BaSe3 (C2/m)

This crystal was modelled from BaSe3 (P-421m) by relaxing it anew from a structure of space group C2/m.

Method
The geometry is from r2SCAN (our DFT code, 500 eV cutoff) under symmetry constraints. Values from PBEsol (our DFT code), the machine-learned potential PET-OMat-S+D3(BJ) and optB86b-vdW (VASP) follow a separate relaxation.

Computing times, on virtual CPUs of a shared AMD EPYC server
Method | k-points | One run
r2SCAN (our DFT code) | 6×6×6 | 34 s on 1 CPU
PBEsol (our DFT code) | 6×6×6 | 16 s on 1 CPU
optB86b-vdW (VASP) | 6×6×6 | not given
r2SCAN+D3(BJ)-ATM+SOC (our DFT code) | 6×6×6 | 77 s on 1 CPU
HSE06 (VASP) | 3×3×3 | not given
PET-OMat-S+D3(BJ) | n/a | under 1 s on 1 CPU
One run is the wall time to compute the 4-atom cell from scratch, at fixed geometry with those k-points, plus any analysis of its bands, orbitals and charges, which differs between methods.

Properties
Property | Method and value
Formation energy (eV/atom) | r2SCAN gives −1.148, PBEsol gives −1.032, PET-OMat-S+D3(BJ) gives −1.059, optB86b-vdW gives −1.059
Volume per atom (Å³) | r2SCAN gives 29.57, PBEsol gives 28.15, PET-OMat-S+D3(BJ) gives 28.84, optB86b-vdW gives 28.81
Bulk modulus (GPa) | PET-OMat-S+D3(BJ) gives 40
Highest TO phonon at Γ (cm⁻¹) | PBEsol gives 170, PET-OMat-S+D3(BJ) gives 174

It has no band gap in r2SCAN.

Experiment
A sample of this composition has been made, with a cell that fits P-421m (Hulliger et al., 1981).

Stability
At 0 K, PBEsol finds it unstable, with imaginary vibration at the zone centre (down to 162i cm⁻¹). In r2SCAN another structure, of space group P-421m, lies 94 meV/atom lower.

Structure
The crystal is monoclinic (C2/m). Its primitive cell in POSCAR format:
BaSe3
1.0
5.2533 -2.5472 -0.0252
5.2533 2.5472 -0.0252
-0.8391 0 4.4235
Se Ba
3 1
Direct
0.5 0.5 0.5
0.258 0.258 0.5829
0.742 0.742 0.4171
0 0 0